Relaxed structures: Ta2WMoN4

Films of Ta2WMoN4 with (010) faces were cut to different thicknesses. Each has the bulk's composition, and bare surfaces. Indices refer to the conventional cell of the ordered crystal (Cm). On the hexagonal axes of the simpler crystal in which Mo and W aren't told apart, (010) is of the type {11-20}. The in-plane lattice was held at the bulk's, and all atoms relaxed.

The (010) surface of Ta2WMoN4 (Cm), 4.6 Å film, relaxed in PBEsol:
24
Lattice="12.1416 -0.0017 0 -0.0008 5.2903 0 0 0 16.0541" pbc="T T F"
N 0.267 4.446 6.296
N 3.098 0.93 6.368
N 9.202 0.997 6.433
N 6.325 4.498 6.399
Ta 5.052 0.706 6.644
Ta 11.154 0.684 6.633
W 2.122 4.568 6.807
Mo 8.232 4.562 6.847
Mo 2.09 1.588 8.027
W 8.18 1.63 8.027
N 0.01 1.768 8.027
N 6.138 1.756 8.027
N 9.389 3.232 8.027
N 3.253 3.282 8.027
Ta 5.272 3.698 8.027
Ta 11.349 3.728 8.027
W 2.122 4.568 9.248
Mo 8.232 4.562 9.207
Ta 5.052 0.706 9.41
Ta 11.154 0.684 9.421
N 9.202 0.997 9.621
N 3.098 0.93 9.686
N 6.325 4.498 9.655
N 0.267 4.446 9.758

The (010) surface of Ta2WMoN4 (Cm), 6.1 Å film, relaxed in PBEsol:
32
Lattice="12.1416 -0.0017 0 -0.0008 5.2903 0 0 0 17.5811" pbc="T T F"
N 0.318 4.443 6.181
Ta 11.138 0.602 6.417
N 3.17 0.806 6.417
N 6.131 4.487 6.39
N 9.217 0.596 6.743
Ta 5.122 0.802 6.668
W 2.09 4.598 6.868
Mo 7.958 4.393 7.132
N 12.121 1.855 7.492
N 6.155 2.071 7.823
N 9.618 3.189 7.994
N 3.273 3.35 7.984
Ta 11.526 3.722 8.012
Mo 1.997 1.781 8.078
W 8.193 1.785 8.121
Ta 5.172 3.829 8.24
Ta 11.243 1.183 9.341
W 2.122 4.431 9.461
Mo 8.067 4.425 9.503
N 3.548 0.545 9.587
N 9.344 0.704 9.598
Ta 5.456 1.078 9.569
N 0.084 4.717 9.759
N 6.05 4.501 10.089
Mo 1.887 1.749 10.449
W 8.161 1.952 10.714
N 3.146 3.242 10.838
Ta 11.192 3.446 10.914
N 0.06 1.843 11.192
Ta 5.067 3.248 11.164
N 9.24 3.45 11.165
N 6.39 1.797 11.4

The (010) surface of Ta2WMoN4 (Cm), 7.6 Å film, relaxed in PBEsol:
40
Lattice="12.1416 -0.0017 0 -0.0008 5.2903 0 0 0 19.1082" pbc="T T F"
N 0.294 4.431 6.171
N 6.35 4.484 6.214
N 3.176 0.87 6.468
Ta 5.137 0.731 6.611
Ta 11.242 0.715 6.566
N 9.29 0.964 6.592
W 2.08 4.619 6.863
Mo 8.15 4.669 6.881
Ta 5.226 3.622 7.797
Ta 11.291 3.626 7.777
N 0.044 1.8 7.946
N 6.162 1.806 7.99
Mo 2.084 1.692 8.115
W 8.161 1.734 8.148
N 3.215 3.48 8.083
N 9.285 3.457 8.058
N 3.228 0.805 9.554
Ta 5.218 0.783 9.554
Ta 11.374 0.771 9.554
N 9.382 0.889 9.554
N 12.069 4.147 9.554
N 6.006 4.189 9.554
W 2.011 4.381 9.554
Mo 8.12 4.411 9.554
Mo 2.084 1.692 10.993
W 8.161 1.734 10.961
N 3.215 3.48 11.025
N 6.162 1.806 11.118
N 9.285 3.457 11.05
N 0.044 1.8 11.162
Ta 5.226 3.622 11.311
Ta 11.291 3.626 11.331
W 2.08 4.619 12.245
Mo 8.15 4.669 12.228
Ta 5.137 0.731 12.497
Ta 11.242 0.715 12.542
N 9.29 0.964 12.516
N 3.176 0.87 12.64
N 0.294 4.431 12.937
N 6.35 4.484 12.894
